In3AlGa2P6 (C2/m)

This crystal was modelled from InAlP2 (R-3m; itself made from InP by substitution) by replacing 66.7% of the Al by Ga in an ordered pattern.

The geometry is from PBEsol (420 eV cutoff) under symmetry constraints. Values from the hybrid HSE06 and the machine-learned potential PET-OMAD-S follow a separate relaxation.

Computing times, on virtual CPUs of a shared AMD EPYC server
Method | k-points | One run
PBEsol | 6×6×5 | 62 s on 1 CPU
r2SCAN | 6×6×5 | 81 s on 1 CPU
HSE06 | 6×6×5 | 75 s on 6 CPUs
PET-OMAD-S | n/a | under 1 s on 1 CPU
One run is the wall time to compute the 12-atom cell from scratch, at fixed geometry with those k-points, plus any analysis of its bands, orbitals and charges, which differs between methods.

A machine-learned potential finds that this structure, once disturbed, distorts and gains at least 39 meV per atom. The formation energy's elemental references include orthorhombic P. HSE06 tends to make a metal's bands too wide and its moments too large, so a GGA is often nearer to measurement. The density of states is a broadened average over interpolated bands, and can be 20% or more from the value at the Fermi level itself.

{"space_group": "C2/m (No. 12)", "abc_angstrom": [6.453, 11.174, 6.455], "angles": [90, 109.33, 90], "sites": [["Ga", "4h", 0, 0.1662, 0.5], ["Al", "2d", 0, 0.5, 0.5], ["P", "4i", 0.2453, 0, 0.7248], ["P", "8j", 0.2594, 0.1651, 0.2749], ["In", "4g", 0, 0.3325, 0], ["In", "2a", 0, 0, 0]]}

Property | Method and value
Formation energy (eV/atom) | PBEsol gives −0.083, HSE06 gives −0.052, PET-OMAD-S gives −0.084
Volume per atom (Å³) | PBEsol gives 18.30, HSE06 gives 18.50, PET-OMAD-S gives 18.26
Bulk modulus (GPa) | PBEsol gives 92, PET-OMAD-S gives 84
Density of states within 0.4 eV of E_F (states/eV per atom) | PBEsol gives 0.48, HSE06 gives 0.40

It has no band gap in PBEsol, and the states at the Fermi level are mainly P p. It has none in HSE06 either. The tight-binding model GFN1-xTB has no result, as it failed a test of convergence.

At 0 K, PBEsol finds no imaginary vibration at the zone centre, though HSE06 finds a vibration that is very soft or unstable.